Crystal record: K4WO5 (I4)

K4WO5 was derived from Cs4WO5 (I4) by replacing Cs by Na, then replacing Na by K.

Method
Structure relaxed by HSE06 in our DFT code. Also run on that structure: revTPSS (VASP). Relaxed separately: r2SCAN (our DFT code) and the machine-learned potential SevenNet-l3i5.

Computing times, on virtual CPUs of a shared AMD EPYC server
Method | k-points | One run
HSE06 (our DFT code) | 6×6×6 | 2.3 min on 4 CPUs
r2SCAN (our DFT code) | 6×6×6 | 61 s on 1 CPU
revTPSS (VASP) | 6×6×6 | not given
TASK (VASP) | 6×6×6 | not given
DSH (our DFT code) | 3×3×3 | 70 s on 1 CPU
HSE06+BSE (VASP) | 6×6×6 | not given
SevenNet-l3i5 | n/a | under 1 s on 1 CPU
One run is the wall time to compute the 10-atom cell from scratch, at fixed geometry with those k-points, plus any analysis of its bands, orbitals and charges, which differs between methods. One run of DSH (our DFT code) leaves out the run for its permittivity. The time of a method with +BSE in its name includes its semilocal bands and screening, but not the run whose gap it borrows.

Spin-orbit coupling is left out of the properties listed below, though the crystal holds W.

Structure
data_K4WO5
_symmetry_space_group_name_H-M 'I4'
_symmetry_Int_Tables_number 79
_cell_length_a 8.055
_cell_length_b 8.055
_cell_length_c 5.577
_cell_angle_alpha 90
_cell_angle_beta 90
_cell_angle_gamma 90
loop_
_atom_site_label
_atom_site_fract_x
_atom_site_fract_y
_atom_site_fract_z
O1 0 0 0.1322
O2 0.431 0.2817 0.0267
K1 0.105 0.2981 0.0022
W1 0 0 0.4531

K has 4 O at 2.61 to 2.74 Å; W has 5 O at 1.79 to 1.89 Å.

Stability
At 0 K, HSE06 finds almost no stiffness against one strain, though PBEsol in our DFT code finds no imaginary vibration at the zone centre.

Properties
Property | Method and value
Band gap (eV) | HSE06 gives 4.76, r2SCAN gives 3.93, revTPSS gives 3.49
Formation energy (eV/atom) | HSE06 gives −1.927, r2SCAN gives −2.110
Volume per atom (Å³) | HSE06 gives 18.09, r2SCAN gives 17.55, SevenNet-l3i5 gives 18.94
Bulk modulus (GPa) | r2SCAN gives 31
Harmonic-mean electron mass (m_e) | r2SCAN gives 0.790, revTPSS gives 0.713
Shear modulus (GPa) | r2SCAN gives 14
Debye temperature from elasticity (K) | r2SCAN gives 240

In HSE06 the gap is nearly direct. The hybrid DSH in our DFT code disagrees on the band gap, giving 6.98 eV. Excitons were added by the Bethe-Salpeter equation (HSE06+BSE, in VASP), on PBEsol bands moved rigidly to the gap of HSE06. In tests, such excitons' binding energies lay up to 35% above those of published calculations. The ions are held still. In a polar crystal their screening weakens the real binding, at times severalfold if it is well under 1 eV. The equation's k-mesh and limited bands can put its refractive index 5% off, or 10% near the absorption edge. HSE06's gap is often 1 to 3 eV too narrow in a wide-gap crystal, and about 1 eV in a thin film, which puts the excitons too low by as much, and an index up to 15% too high. In HSE06+BSE, the lowest direct exciton's binding energy is 1.61 eV, the lowest bright exciton's energy is 3.70 eV and the mean refractive index at 589 nm is 1.82. The binding energy counts from the smallest direct gap, and that exciton is dark or weak.